Orthorhombic YSc2In2N5 from first principles

The starting structure is that of ScN (Fm-3m), with 2/5 of the Sc replaced by In and 1/5 of the Sc replaced by Y in one ordered arrangement.

Structure relaxed by PBEsol in the program VASP. Relaxed separately: the machine-learned potential PET-OMAD-S.

Computing times, on virtual CPUs of a shared server
Method | k-points | One run
PBEsol (VASP) | 8×8×8 | 4.5 min on 4 CPUs
PET-OMAD-S | n/a | under 1 s on 1 CPU
One run is the wall time to compute the 10-atom cell from scratch, at fixed geometry with those k-points, plus any analysis of its bands, orbitals and charges, which differs between methods.

The crystal is orthorhombic (Immm). Its primitive cell in JSON:
{"lattice_angstrom": [[-3.2877, 0.0, 0.0], [0.0, 4.6742, 0.0], [1.6439, -2.3371, -8.0744]], "species": ["N", "N", "N", "N", "N", "Sc", "Sc", "Y", "In", "In"], "fractional": [[0.3035, 0.8035, 0.6069], [0.8981, 0.3981, 0.7963], [0.5, 0.0, 0.0], [0.1019, 0.6019, 0.2037], [0.6965, 0.1965, 0.3931], [0.8976, 0.8976, 0.7953], [0.1024, 0.1024, 0.2047], [0.5, 0.5, 0.0], [0.2998, 0.2998, 0.5996], [0.7002, 0.7002, 0.4004]]}

Y has 6 N at 2.33 to 2.34 Å; Sc has 6 N at 2.24 to 2.34 Å; In has 6 N at 2.29 to 2.34 Å.

Property | PBEsol | PET-OMAD-S
Band gap (eV) | 1.15 | n/a
Formation energy (eV/atom) | −1.104 | −1.099
Volume per atom (Å³) | 12.41 | 12.38
Bulk modulus (GPa) | 188 | 180
Harmonic-mean hole mass (m_e) | 0.42 | n/a
Shear modulus (GPa) | 107 | 101
Highest TO phonon at Γ (cm⁻¹) | 606 | 604

In PBEsol the gap is nearly direct; the valence edge is mainly N p; the conduction edge is mainly Sc d and Y d.

At 0 K, PBEsol finds no imaginary vibration at the zone centre.